Relaxed structures: ScIn2AlN4

Films of ScIn2AlN4 with (010) faces were cut to different thicknesses. Each has the bulk's composition, and bare surfaces. Indices refer to the conventional cell of the ordered crystal (Cm). The in-plane lattice was held at the bulk's, and all atoms relaxed.

ScIn2AlN4 (Cm), relaxed in r2SCAN:
{"group": "Cm", "cell": {"a": 12.442, "b": 3.426, "c": 5.915, "beta": 118.36}, "sites": [["Al", "2a", 0.4963, 0.5, 0.3355], ["In", "2a", 0.0026, 0.5, 0.8271], ["In", "2a", 0.2424, 0.5, 0.4099], ["N", "2a", 0.0429, 0.5, 0.2346], ["N", "2a", 0.0654, 0, 0.7016], ["N", "2a", 0.3087, 0, 0.6459], ["N", "2a", 0.3223, 0.5, 0.1565], ["Sc", "2a", 0.2594, 0, 0.929]]}

ScIn2AlN4 (Cm), relaxed in PBEsol:
{"group": "Cm", "cell": {"a": 12.402, "b": 3.419, "c": 5.894, "beta": 118.2}, "sites": [["Al", "2a", 0.4964, 0.5, 0.3349], ["In", "2a", 0.0027, 0.5, 0.8271], ["In", "2a", 0.2425, 0.5, 0.4103], ["N", "2a", 0.0432, 0.5, 0.2342], ["N", "2a", 0.0659, 0, 0.7023], ["N", "2a", 0.3087, 0, 0.6467], ["N", "2a", 0.3218, 0.5, 0.1552], ["Sc", "2a", 0.2588, 0, 0.9293]]}

The (010) surface of ScIn2AlN4 (Cm), 3.4 Å film, relaxed in r2SCAN:
16
Lattice="10.9486 0.0148 0 -0.0101 5.9153 0 0 0 14.7096" pbc="T T F"
N 2.168 4.972 5.88
Sc 3.105 0.796 6.061
N 9.917 1.004 6.199
In 0.183 5.263 6.365
N 1.749 1.93 6.931
Al 0.001 2.278 6.906
N 4.819 0.838 7.123
In 8.245 0.705 7.326
In 2.765 3.655 7.383
N 10.289 3.803 7.586
N 7.218 4.895 7.778
Al 5.471 5.243 7.804
In 5.662 2.313 8.345
N 4.437 3.954 8.51
Sc 8.575 3.761 8.649
N 7.647 2.021 8.83

The (010) surface of ScIn2AlN4 (Cm), 3.4 Å film, relaxed in PBEsol:
16
Lattice="10.9297 -0.0001 0 -0.0181 5.8938 0 0 0 14.7096" pbc="T T F"
N 2.164 4.94 5.885
Sc 3.095 0.79 6.055
N 9.893 0.985 6.172
In 0.19 5.257 6.384
N 1.74 1.908 6.933
Al 10.919 2.281 6.9
N 4.797 0.843 7.114
In 8.244 0.678 7.326
In 2.77 3.625 7.383
N 10.253 3.79 7.595
N 7.196 4.855 7.777
Al 5.445 5.227 7.81
In 5.664 2.31 8.326
N 4.419 3.932 8.538
Sc 8.551 3.736 8.655
N 7.638 1.993 8.825

The (010) surface of ScIn2AlN4 (Cm), 5.1 Å film, relaxed in r2SCAN:
24
Lattice="10.9486 0.0148 0 -0.0101 5.9153 0 0 0 16.4192" pbc="T T F"
N 2.143 4.886 6.404
N 4.654 0.843 6.547
Sc 2.673 0.92 6.451
N 7.333 4.985 6.532
In 8.341 0.883 6.587
N 10.414 1.075 6.602
In 0.106 4.972 6.644
Al 5.56 5.229 6.798
Al 0.037 1.94 8.21
N 1.96 1.877 8.21
In 5.376 2.001 8.21
N 7.514 2.018 8.21
N 10.245 3.724 8.21
In 2.766 3.916 8.21
Sc 8.091 3.966 8.21
N 4.945 4.123 8.21
Al 5.56 5.229 9.621
In 8.341 0.883 9.832
N 10.414 1.075 9.817
In 0.106 4.972 9.775
N 4.654 0.843 9.872
N 7.333 4.985 9.887
Sc 2.673 0.92 9.969
N 2.143 4.886 10.015

The (010) surface of ScIn2AlN4 (Cm), 5.1 Å film, relaxed in PBEsol:
24
Lattice="10.9297 -0.0001 0 -0.0181 5.8938 0 0 0 16.4192" pbc="T T F"
N 2.137 4.866 6.404
N 4.635 0.837 6.542
Sc 2.662 0.918 6.458
N 7.32 4.947 6.531
In 8.33 0.863 6.599
N 10.398 1.066 6.585
In 0.103 4.962 6.656
Al 5.542 5.201 6.801
Al 0.033 1.931 8.21
N 1.959 1.862 8.21
In 5.36 1.975 8.21
N 7.495 2.005 8.21
N 10.213 3.698 8.21
In 2.755 3.902 8.21
Sc 8.073 3.947 8.21
N 4.924 4.086 8.21
Al 5.542 5.201 9.619
In 8.33 0.863 9.82
N 10.398 1.066 9.834
In 0.103 4.962 9.763
N 4.635 0.837 9.878
N 7.32 4.947 9.888
Sc 2.662 0.918 9.961
N 2.137 4.866 10.016

The (010) surface of ScIn2AlN4 (Cm), 6.8 Å film, relaxed in r2SCAN:
32
Lattice="10.9486 0.0148 0 -0.0101 5.9153 0 0 0 18.1288" pbc="T T F"
N 2.149 4.929 6.333
Sc 2.686 0.949 6.391
N 4.647 0.799 6.63
In 8.339 0.856 6.646
N 10.397 1.08 6.594
N 7.321 4.97 6.609
In 0.117 4.998 6.653
Al 5.57 5.207 6.954
N 1.956 1.921 8.115
Al 0.037 1.987 8.127
In 2.766 3.943 8.099
In 5.41 1.991 8.187
N 7.533 1.994 8.24
N 10.258 3.767 8.152
Sc 8.127 3.944 8.218
N 4.939 4.098 8.317
N 10.418 1.148 9.812
Sc 2.658 0.979 9.911
N 2.054 4.945 9.889
In 10.879 4.956 9.942
N 4.789 0.802 9.977
In 8.245 0.993 10.03
N 7.425 4.886 10.014
Al 5.507 4.952 10.002
Al 0.1 2.242 11.175
N 1.852 2.005 11.519
In 5.597 2.048 11.475
In 2.86 3.806 11.483
N 10.116 3.764 11.499
N 4.918 4.03 11.535
Sc 8.155 3.914 11.738
N 7.628 1.979 11.796

The (010) surface of ScIn2AlN4 (Cm), 6.8 Å film, relaxed in PBEsol:
32
Lattice="10.9297 -0.0001 0 -0.0181 5.8938 0 0 0 18.1288" pbc="T T F"
N 2.145 4.91 6.34
Sc 2.676 0.948 6.4
N 4.63 0.794 6.628
N 10.383 1.073 6.57
N 7.309 4.93 6.612
In 8.331 0.835 6.658
In 0.117 4.99 6.669
Al 5.554 5.181 6.962
N 1.953 1.906 8.117
Al 0.033 1.977 8.125
In 2.754 3.928 8.105
In 5.395 1.97 8.19
N 7.515 1.979 8.238
N 10.227 3.74 8.152
Sc 8.109 3.922 8.224
N 4.917 4.066 8.325
N 10.391 1.119 9.804
Sc 2.653 0.975 9.905
N 2.041 4.926 9.891
In 10.851 4.917 9.938
N 4.771 0.793 9.977
In 8.228 0.981 10.023
Al 5.489 4.924 10.004
N 7.409 4.853 10.011
Al 0.098 2.234 11.167
N 1.853 1.983 11.517
In 5.59 2.043 11.46
N 10.086 3.741 11.501
In 2.857 3.782 11.47
N 4.909 4.02 11.559
Sc 8.132 3.895 11.729
N 7.618 1.963 11.789

The (010) surface of ScIn2AlN4 (Cm), 8.5 Å film, relaxed in r2SCAN:
40
Lattice="10.9486 0.0148 0 -0.0101 5.9153 0 0 0 19.8384" pbc="T T F"
Sc 2.665 0.947 6.408
N 2.155 4.911 6.357
N 7.305 4.995 6.532
N 4.629 0.826 6.59
In 8.348 0.864 6.593
N 10.409 1.053 6.677
In 0.132 4.97 6.69
Al 5.552 5.233 6.9
In 2.78 3.931 8.135
Sc 8.111 3.969 8.144
N 1.961 1.914 8.155
Al 0.046 1.957 8.23
In 5.405 1.999 8.175
N 7.534 2.022 8.169
N 10.243 3.734 8.189
N 4.955 4.119 8.287
N 4.795 0.853 9.919
Sc 2.666 0.97 9.919
In 8.261 1.024 9.919
N 10.462 1.138 9.919
N 2.083 4.908 9.919
N 7.438 4.928 9.919
In 10.9 4.889 9.919
Al 5.513 5.003 9.919
Al 0.046 1.957 11.609
N 10.243 3.734 11.649
N 4.955 4.119 11.551
N 1.961 1.914 11.683
In 5.405 1.999 11.664
N 7.534 2.022 11.67
In 2.78 3.931 11.703
Sc 8.111 3.969 11.694
Al 5.552 5.233 12.938
In 0.132 4.97 13.148
N 4.629 0.826 13.248
In 8.348 0.864 13.245
N 10.409 1.053 13.161
N 7.305 4.995 13.306
Sc 2.665 0.947 13.43
N 2.155 4.911 13.481

The (010) surface of ScIn2AlN4 (Cm), 8.5 Å film, relaxed in PBEsol:
40
Lattice="10.9297 -0.0001 0 -0.0181 5.8938 0 0 0 19.8384" pbc="T T F"
Sc 2.652 0.947 6.42
N 2.151 4.892 6.364
N 7.293 4.958 6.536
N 4.61 0.822 6.588
In 8.343 0.844 6.609
N 10.4 1.048 6.657
In 0.132 4.962 6.708
Al 5.536 5.208 6.906
In 2.77 3.915 8.14
Al 0.043 1.948 8.232
N 1.96 1.898 8.163
In 5.391 1.977 8.177
N 7.517 2.008 8.172
N 10.211 3.708 8.192
Sc 8.092 3.949 8.15
N 4.935 4.085 8.289
N 4.778 0.84 9.919
Sc 2.663 0.964 9.919
In 8.241 1.01 9.919
N 10.434 1.114 9.919
N 2.07 4.889 9.919
N 7.421 4.894 9.919
In 10.871 4.855 9.919
Al 5.495 4.971 9.919
N 4.935 4.085 11.549
Al 0.043 1.948 11.606
N 10.211 3.708 11.647
N 1.96 1.898 11.676
In 5.391 1.977 11.661
N 7.517 2.008 11.666
In 2.77 3.915 11.699
Sc 8.092 3.949 11.688
Al 5.536 5.208 12.933
In 0.132 4.962 13.13
In 8.343 0.844 13.229
N 10.4 1.048 13.181
N 4.61 0.822 13.251
N 7.293 4.958 13.302
Sc 2.652 0.947 13.419
N 2.151 4.892 13.475
